Relaxed structures: KAsS3

In KAsS3, every S atom was replaced by O, Se or Te. Each began in the structure of KAsS3, and the atoms and the lattice relaxed within its symmetry.

KAsS3 (Immm), unstable to distortion according to a learned potential, relaxed in r2SCAN (VASP):
{"group": "Immm", "cell": {"a": 7.041, "b": 8.383, "c": 9.492}, "sites": [["As", "4i", 0, 0, 0.3355], ["K", "4g", 0, 0.2506, 0], ["S", "4h", 0, 0.1974, 0.5], ["S", "8m", 0.2451, 0.5, 0.2776]]}

KAsS3 (Immm), unstable to distortion according to a learned potential, relaxed in PBEsol (GPAW):
{"group": "Immm", "cell": {"a": 6.919, "b": 8.175, "c": 9.402}, "sites": [["As", "4i", 0, 0, 0.3342], ["K", "4g", 0, 0.2507, 0], ["S", "4h", 0, 0.2045, 0.5], ["S", "8m", 0.2383, 0.5, 0.2812]]}

KAsS3 (Immm), unstable to distortion according to a learned potential, relaxed in LDA (SIESTA):
{"group": "Immm", "cell": {"a": 6.764, "b": 7.618, "c": 9.236}, "sites": [["As", "4i", 0, 0, 0.3309], ["K", "4g", 0, 0.2558, 0], ["S", "4h", 0, 0.2224, 0.5], ["S", "8m", 0.2299, 0.5, 0.2877]]}

KAsO3 (Immm), unstable to distortion according to a learned potential, relaxed in PBEsol (GPAW):
{"group": "Immm", "cell": {"a": 5.907, "b": 7.408, "c": 8.476}, "sites": [["As", "4i", 0, 0, 0.3426], ["K", "4g", 0, 0.2462, 0], ["O", "4h", 0, 0.1689, 0.5], ["O", "8m", 0.2435, 0, 0.2444]]}

KAsSe3 (Immm), unstable to distortion according to a learned potential, relaxed in PBEsol (GPAW):
{"group": "Immm", "cell": {"a": 7.179, "b": 8.262, "c": 9.792}, "sites": [["As", "4i", 0, 0, 0.333], ["K", "4g", 0, 0.2512, 0], ["Se", "4h", 0, 0.2197, 0.5], ["Se", "8m", 0.229, 0.5, 0.288]]}

KAsTe3 (Immm), unstable to distortion according to a learned potential, relaxed in PBEsol (GPAW):
{"group": "Immm", "cell": {"a": 7.604, "b": 8.075, "c": 10.85}, "sites": [["As", "4i", 0, 0, 0.3399], ["K", "4e", 0.2496, 0, 0], ["Te", "4f", 0.2254, 0.5, 0], ["Te", "8l", 0, 0.2703, 0.2109]]}

KAsTe3 (Immm), unstable to distortion according to a learned potential, relaxed in LDA (SIESTA):
{"group": "Immm", "cell": {"a": 7.55, "b": 8.072, "c": 10.818}, "sites": [["As", "4i", 0, 0, 0.3373], ["K", "4e", 0.2482, 0, 0], ["Te", "4f", 0.2249, 0.5, 0], ["Te", "8l", 0, 0.2719, 0.2086]]}

KAsSe3 (Immm), held on the lattice of KAsS3, relaxed in r2SCAN (VASP):
{"group": "Immm", "cell": {"a": 7.041, "b": 8.384, "c": 9.492}, "sites": [["As", "4i", 0, 0, 0.3303], ["K", "4g", 0, 0.2587, 0], ["Se", "4h", 0, 0.2136, 0.5], ["Se", "8m", 0.2264, 0.5, 0.2895]]}

KAsSe3 (Immm), held on the lattice of KAsS3, relaxed in PBEsol (GPAW):
{"group": "Immm", "cell": {"a": 6.92, "b": 8.178, "c": 9.403}, "sites": [["As", "4i", 0, 0, 0.3303], ["K", "4g", 0, 0.2595, 0], ["Se", "4h", 0, 0.2241, 0.5], ["Se", "8m", 0.2176, 0.5, 0.2949]]}
